Relaxed structures: In4PAsSb2

In In4PAsSb2, one Sb atom in 8 (site 1 of 2) was replaced by Se or Sn. All runs used one cell of 32 atoms, in which the atoms and the lattice relaxed.

In4PAsSb2 (I-4), relaxed in LDA (VASP):
{"group": "I-4", "cell": {"a": 6.269, "c": 12.121}, "sites": [["As", "2c", 0, 0.5, 0.25], ["In", "8g", 0.2221, 0.2442, 0.1228], ["P", "2a", 0, 0, 0], ["Sb", "2b", 0, 0, 0.5], ["Sb", "2d", 0, 0.5, 0.75]]}

Se substituting for Sb (site 1 of 2) in In4PAsSb2 (I-4), 1 in 8, relaxed in r2SCAN (VASP):
{"group": "I-4", "cell": {"a": 8.962, "c": 24.646}, "sites": [["As", "8g", 0.246, 0.247, 0.3761], ["In", "8g", 0.0094, 0.7338, 0.5601], ["In", "8g", 0.0115, 0.2373, 0.8135], ["In", "8g", 0.0116, 0.7344, 0.0619], ["In", "8g", 0.0116, 0.2305, 0.3099], ["P", "4e", 0, 0, 0.2469], ["P", "4f", 0, 0.5, 0.0015], ["Sb", "2a", 0, 0, 0], ["Sb", "2c", 0, 0.5, 0.25], ["Sb", "2d", 0, 0.5, 0.75], ["Sb", "8g", 0.246, 0.751, 0.3756], ["Se", "2b", 0, 0, 0.5]]}

Se substituting for Sb (site 1 of 2) in In4PAsSb2 (I-4), 1 in 8, relaxed in LDA (VASP):
{"group": "I-4", "cell": {"a": 8.86, "c": 24.179}, "sites": [["As", "8g", 0.2456, 0.2467, 0.3761], ["In", "8g", 0.009, 0.7346, 0.5599], ["In", "8g", 0.0115, 0.2378, 0.8137], ["In", "8g", 0.0116, 0.2302, 0.3097], ["In", "8g", 0.0116, 0.7343, 0.0619], ["P", "4e", 0, 0, 0.2464], ["P", "4f", 0, 0.5, 0.0015], ["Sb", "2a", 0, 0, 0], ["Sb", "2c", 0, 0.5, 0.25], ["Sb", "2d", 0, 0.5, 0.75], ["Sb", "8g", 0.2456, 0.7509, 0.3755], ["Se", "2b", 0, 0, 0.5]]}

Sn substituting for Sb (site 1 of 2) in In4PAsSb2 (I-4), 1 in 8, relaxed in r2SCAN (VASP):
{"group": "I-4", "cell": {"a": 8.928, "c": 24.816}, "sites": [["As", "8g", 0.248, 0.2497, 0.8747], ["In", "8g", 0.0108, 0.2346, 0.3123], ["In", "8g", 0.0109, 0.2315, 0.8106], ["In", "8g", 0.011, 0.7326, 0.0615], ["In", "8g", 0.0124, 0.7371, 0.5604], ["P", "4e", 0, 0, 0.2515], ["P", "4f", 0, 0.5, 0.5003], ["Sb", "2a", 0, 0, 0], ["Sb", "2c", 0, 0.5, 0.25], ["Sb", "2d", 0, 0.5, 0.75], ["Sb", "8g", 0.248, 0.7493, 0.8751], ["Sn", "2b", 0, 0, 0.5]]}

Sn substituting for Sb (site 1 of 2) in In4PAsSb2 (I-4), 1 in 8, relaxed in LDA (VASP):
{"group": "I-4", "cell": {"a": 8.821, "c": 24.371}, "sites": [["As", "8g", 0.2479, 0.2499, 0.8748], ["In", "8g", 0.0107, 0.2314, 0.8106], ["In", "8g", 0.0107, 0.2347, 0.3124], ["In", "8g", 0.0109, 0.7325, 0.0614], ["In", "8g", 0.0124, 0.7374, 0.5602], ["P", "4e", 0, 0, 0.2516], ["P", "4f", 0, 0.5, 0.5004], ["Sb", "2a", 0, 0, 0], ["Sb", "2c", 0, 0.5, 0.25], ["Sb", "2d", 0, 0.5, 0.75], ["Sb", "8g", 0.2479, 0.749, 0.8753], ["Sn", "2b", 0, 0, 0.5]]}
